Relaxed structures: In5P3As2

In In5P3As2, every In atom was replaced by Al or Ga. Each began in the structure of In5P3As2, and the atoms and the lattice relaxed within its symmetry.

Al5P3As2 (I-4m2), relaxed in PBEsol (VASP):
{"group": "I-4m2", "cell": {"a": 3.93, "c": 27.732}, "sites": [["Al", "2a", 0, 0, 0], ["Al", "4e", 0, 0, 0.2014], ["Al", "4e", 0, 0, 0.4029], ["As", "4f", 0, 0.5, 0.1492], ["P", "2d", 0, 0.5, 0.75], ["P", "4f", 0, 0.5, 0.5485]]}

Ga5P3As2 (I-4m2), relaxed in PBEsol (VASP):
{"group": "I-4m2", "cell": {"a": 3.91, "c": 27.582}, "sites": [["As", "4f", 0, 0.5, 0.1492], ["Ga", "2a", 0, 0, 0], ["Ga", "4e", 0, 0, 0.2015], ["Ga", "4e", 0, 0, 0.403], ["P", "2d", 0, 0.5, 0.75], ["P", "4f", 0, 0.5, 0.5485]]}

Ga5P3As2 (I-4m2), held on the lattice of In5P3As2, relaxed in PBEsol (VASP):
{"group": "I-4m2", "cell": {"a": 4.22, "c": 29.759}, "sites": [["As", "4f", 0, 0.5, 0.6492], ["Ga", "2b", 0, 0, 0.5], ["Ga", "4e", 0, 0, 0.0972], ["Ga", "4e", 0, 0, 0.2988], ["P", "2c", 0, 0.5, 0.25], ["P", "4f", 0, 0.5, 0.0485]]}
